Crystal record: HfNbTi2O8 (C222)

This crystal was modelled from HfWTi2O8 (C222; itself made from TiO2 by substitution) by replacing W by Nb.

Structure relaxed by PBEsol in the program VASP. Relaxed separately: the machine-learned potential PET-OMat-S.

Computing times, on virtual CPUs of a shared server
Method | k-points | One run
PBEsol (VASP) | 6×6×6 | 2.9 min on 8 CPUs
TPSS (VASP) | 6×6×6 | 5.9 min on 12 CPUs
PET-OMat-S | n/a | under 1 s on 1 CPU
One run is the wall time to compute the 12-atom cell from scratch, at fixed geometry with those k-points, plus any analysis of its bands, orbitals and charges, which differs between methods.

The density of states is a broadened average over interpolated bands, and can be 20% or more from the value at the Fermi level itself. The orbitals' densities at the program's own Fermi level add up to more than the PBEsol density of states. Two such values in three are over 10% too low, and some by half. PBEsol often misses the gap of magnetic compounds like this one. The spins were started parallel, and another order may lie lower. A review of the runs doubts the density of states, as the average over energy may be far from the value at the Fermi level itself, and can even change the other way.

{"space_group": "C222 (No. 21)", "abc_angstrom": [5.5, 9.843, 5.493], "angles": [90, 90, 90], "sites": [["O", "8l", 0.2466, 0.0467, 0.2444], ["O", "4g", 0, 0.2062, 0], ["O", "4h", 0, 0.2875, 0.5], ["Ti", "4k", 0.25, 0.25, 0.254], ["Hf", "2c", 0, 0.5, 0.5], ["Nb", "2a", 0, 0, 0]]}

Formation energy (eV/atom): PBEsol gives −3.133
Spin moment per atom (μB): PBEsol gives 0.04
Volume per atom (Å³): PBEsol gives 12.39, PET-OMat-S gives 12.91
Bulk modulus (GPa): PET-OMat-S gives 177
Density of states within 0.4 eV of E_F (states/eV per atom): PBEsol gives 0.35

It has no band gap in PBEsol, and the states at the Fermi level are mainly Ti d and Nb d.

At 0 K, PET-OMat-S finds no imaginary vibration at the zone centre.